TiNbAu8Ag2 (P4/mmm)

This crystal was modelled from NbAu4Ag (P4/mmm) by making a 1 + 1 superlattice of Nb and Ta (001) planes, then replacing Ta by Ti.

Method
We optimised the atoms and lattice with plane-wave PBEsol in VASP, keeping the symmetry. We then ran r2SCAN (Quantum ESPRESSO) on the result. For comparison we relaxed it with the machine-learned potential PET-OMat-S.

Computing times, on virtual CPUs of a shared AMD EPYC server
Method | k-points | One run
PBEsol (VASP) | 10×10×1 | not given
r2SCAN (Quantum ESPRESSO) | 10×10×1 | 9 min on 16 CPUs
PET-OMat-S | n/a | under 1 s on 1 CPU
One run is the wall time to compute the 12-atom cell from scratch, at fixed geometry with those k-points, plus any analysis of its bands, orbitals and charges, which differs between methods.

The density of states is a broadened average over interpolated bands, and can be 20% or more from the value at the Fermi level itself. The spins were started parallel, and another order may lie lower.

Structure
The crystal is tetragonal (P4/mmm). Its primitive cell in fractional coordinates:
a, b, c = 2.898, 2.898, 23.992 Å; α, β, γ = 90°, 90°, 90°
Ti 0 0 0
Nb 0 0 0.5
Ag 0.5 0.5 0.2479
Ag 0.5 0.5 0.7521
Au 0 0 0.165
Au 0 0 0.6689
Au 0 0 0.3311
Au 0 0 0.835
Au 0.5 0.5 0.078
Au 0.5 0.5 0.5825
Au 0.5 0.5 0.4175
Au 0.5 0.5 0.922

Stability
At 0 K, PET-OMat-S finds no imaginary vibration in a supercell of 48 atoms.

Properties
Formation energy (eV/atom): PBEsol gives −0.153, PET-OMat-S gives −0.158
Spin moment per atom (μB): PBEsol gives 0.02, r2SCAN gives 0.09
Volume per atom (Å³): PBEsol gives 16.79, PET-OMat-S gives 17.78
Bulk modulus (GPa): PET-OMat-S gives 128
Density of states within 0.4 eV of E_F (states/eV per atom): PBEsol gives 0.54, r2SCAN gives 0.44

It has no band gap in PBEsol. r2SCAN-L in the program VASP has no result, as it failed a test of convergence.